Crystal record: Cu4PtAl5 (P4/mmm)

Cu4PtAl5 was modelled from Ir4PtAl5 (P4/mmm) by replacing Ir by Cu.

r2SCAN: meta-GGA DFT (our DFT code), gave the structure
PBEsol: plane-wave DFT (our DFT code), relaxed for itself
PET-MAD-S 1.6: machine-learned potential, relaxed for itself

Computing times, on virtual CPUs of a shared AMD EPYC server
Method | k-points | One run
r2SCAN (our DFT code) | 11×11×2 | 40 s on 1 CPU
r2SCAN (VASP) | 11×11×2 | not given
PBEsol (our DFT code) | 11×11×2 | 34 s on 1 CPU
rSCAN (VASP) | 11×11×2 | not given
HSE06 (our DFT code) | 10×10×2 | 50 s on 4 CPUs
HSEsol (our DFT code) | 10×10×2 | 48 s on 4 CPUs
PET-MAD-S 1.6 | n/a | under 1 s on 1 CPU
One run is the wall time to compute the 10-atom cell from scratch, at fixed geometry with those k-points, plus any analysis of its bands, orbitals and charges, which differs between methods.

A machine-learned potential finds that this structure, once disturbed, distorts and gains at least 7 meV per atom. The density of states is a broadened average over interpolated bands, and can be 20% or more from the value at the Fermi level itself.

The crystal is tetragonal (P4/mmm). Its primitive cell in extended XYZ format, in Å:
10
Lattice="3.0459 0 0 0 3.0459 0 0 0 14.3175" pbc="T T T"
Al 1.523 1.523 7.159
Al 1.523 1.523 1.505
Al 1.523 1.523 12.812
Al 1.523 1.523 4.336
Al 1.523 1.523 9.982
Cu 0 0 2.966
Cu 0 0 11.351
Cu 0 0 5.757
Cu 0 0 8.56
Pt 0 0 0

At 0 K, PET-MAD-S 1.6 finds almost no stiffness against one strain.

Method | Formation energy (eV/atom) | Volume per atom (Å³) | Density of states at E_F (states/eV per atom) | Highest phonon at Γ (cm⁻¹)
r2SCAN | −0.352 | 13.28 | 0.24 | n/a
PBEsol | −0.336 | 13.27 | 0.26 | 354
PET-MAD-S 1.6 | −0.350 | 13.32 | n/a | 356

It has no band gap in r2SCAN. It has none in HSE06 or HSEsol either.